Crystal record: TiRu2CN2 (Cm)

TiRu2CN2 was built from TiMo2CN2 (Cm; itself made from MoN by substitution) by replacing Mo by Ru.

How was it computed?
The DFT code relaxed the cell in PBEsol, with the DFT code's soft PAW datasets, plane waves to 420 eV, Gaussian smearing of 0.1 eV. A copy was also relaxed with r2SCAN.

Computing times, on virtual CPUs of a shared AMD EPYC server
Method | k-points | One run
PBEsol | 13×13×6 | 65 s on 1 CPU
r2SCAN | 13×13×6 | 54 s on 1 CPU
HSE06 | 11×11×5 | 65 s on 4 CPUs
HSEsol | 11×11×5 | 68 s on 4 CPUs
PBEsol+DMFT (w2dynamics) | 14×14×4 | not given
One run is the wall time to compute the 6-atom cell from scratch, at fixed geometry with those k-points, plus any analysis of its bands, orbitals and charges, which differs between methods. DMFT's k-points and times are for primitive cells, which can have fewer atoms, and one run covers its bands and all the iterations of its loop.

The cell's proportions changed by 72% as it relaxed. The formation energy's elemental references include diamond-cubic C. The plasma energy is the unscreened one, from the bands' slopes on the Fermi surface, which was sampled on a fine grid of its own, and not on the k-mesh. It is not the plasmon's energy, which is shifted by transitions between bands. Among metals that have been measured, Drude fits to optical data mostly come within 10% of such values for simple and noble metals. They are up to about 40% lower for transition metals and their compounds, and lower still for strongly correlated ones. The mean over directions is a root mean square. The product ρλ of resistivity and mean free path follows from the Fermi surface alone, which was sampled on a fine grid of its own, and not on the k-mesh. It assumes one mean free path λ for all electrons, and gives neither ρ nor λ by itself. The smaller it is, the less resistivity a thin film's or wire's surfaces add. As a guide to real films it is rough: among metals that have been measured, fits to resistivity against thickness match it for some, and are larger for most, at times tenfold. The mean over directions is a harmonic one.

Where are the atoms?
Monoclinic, Cm (No. 8), with a = 5.831 Å, b = 2.859 Å, c = 7.555 Å, β = 102.7°
C 2a (0.059, 0, 0.421)
N 2a (0.736, 0, 0.082), 2a (0.393, 0, 0.762)
Ti 2a (0.997, 0, 0.962)
Ru 2a (0.655, 0, 0.630), 2a (0.327, 0, 0.310)

What does the calculation predict?
Property | PBEsol | r2SCAN
Formation energy (eV/atom) | −0.208 | −0.255
Volume per atom (Å³) | 10.24 | 10.32
Drude plasma energy (mean over directions), in eV | 2.70 | n/a
Resistivity times mean free path, ρλ (mean over directions), in 10⁻¹⁶ Ω m² | 17.8 | n/a

It has no band gap in PBEsol, and the states at the Fermi level are mainly Ru d and Ti d. The machine-learned potential SevenNet-l3i5 has no result, as it relaxes the crystal to another structure. Dynamical mean-field theory (PBEsol+DMFT in w2dynamics; U = 4.8 eV and J = 0.62 eV on Ru d; U = 4.6 eV and J = 0.57 eV on Ti d; a static U of 6 eV on N p) describes the paramagnet at 600 K. Such results depend on U and J, and some true Mott insulators stay metals. The paramagnet is a Fermi liquid. It has a mass enhancement of 1.1 and no large unscreened d moment.

What is known of its stability?
At 0 K, PBEsol finds it unstable against strain.